Crystal record: SnTiO2Se (P4mm)

SnTiO2Se was derived from PbTiO2S (P4mm; itself made from PbTiO3 by substitution) by replacing S by Se, then replacing Pb by Sn.

How was it computed?
PBEsol: plane-wave DFT (VASP), gave the structure
G0W0@PBE: many-body GW (VASP), at the PBEsol geometry
MACE-MPA-0: machine-learned potential, relaxed for itself
r2SCAN: meta-GGA DFT (GPAW), at the PBEsol geometry

Computing times, on virtual CPUs of a shared server
Method | k-points | One run
PBEsol (VASP) | 7×7×4 | not given
r2SCAN (GPAW) | 7×7×4 | 3.5 min on 2 CPUs
HSE06 (VASP) | 4×4×2 | not given
G0W0@PBE (VASP) | 3×3×2 | not given
MACE-MPA-0 | n/a | under 1 s on 1 CPU
One run is the wall time to compute the 5-atom cell from scratch, at fixed geometry with those k-points, plus any analysis of its bands, orbitals and charges, which differs between methods.

The G0W0@PBE k-mesh misses a band edge, which was reached by a step of 0.38 eV along the PBEsol bands.

Where are the atoms?
The crystal is tetragonal (P4mm). Its primitive cell in POSCAR format:
SnTiO2Se
1.0
3.7929 0 0
0 3.7929 0
0 0 5.8257
O Se Ti Sn
2 1 1 1
Direct
0 0.5 0.4705
0.5 0 0.4705
0.5 0.5 0.9692
0.5 0.5 0.5654
0 0 0.2146

Ti has 4 O at 1.98 and 1 Se at 2.35 Å; Sn has 4 O at 2.41 Å.

What is known of its stability?
At 0 K, PBEsol finds no imaginary vibration at the zone centre, though MACE-MPA-0 finds a vibration that is very soft or unstable.

What does the calculation predict?
Property | Method and value
Band gap (eV) | PBEsol gives 0.12, G0W0@PBE gives 1.01, r2SCAN gives 0.27
Formation energy (eV/atom) | PBEsol gives −1.826, MACE-MPA-0 gives −1.867
Volume per atom (Å³) | PBEsol gives 16.76, MACE-MPA-0 gives 17.32
Bulk modulus (GPa) | PBEsol gives 92, MACE-MPA-0 gives 65
Shear modulus (GPa) | PBEsol gives 37, MACE-MPA-0 gives 31
Debye temperature from elasticity (K) | PBEsol gives 338, MACE-MPA-0 gives 311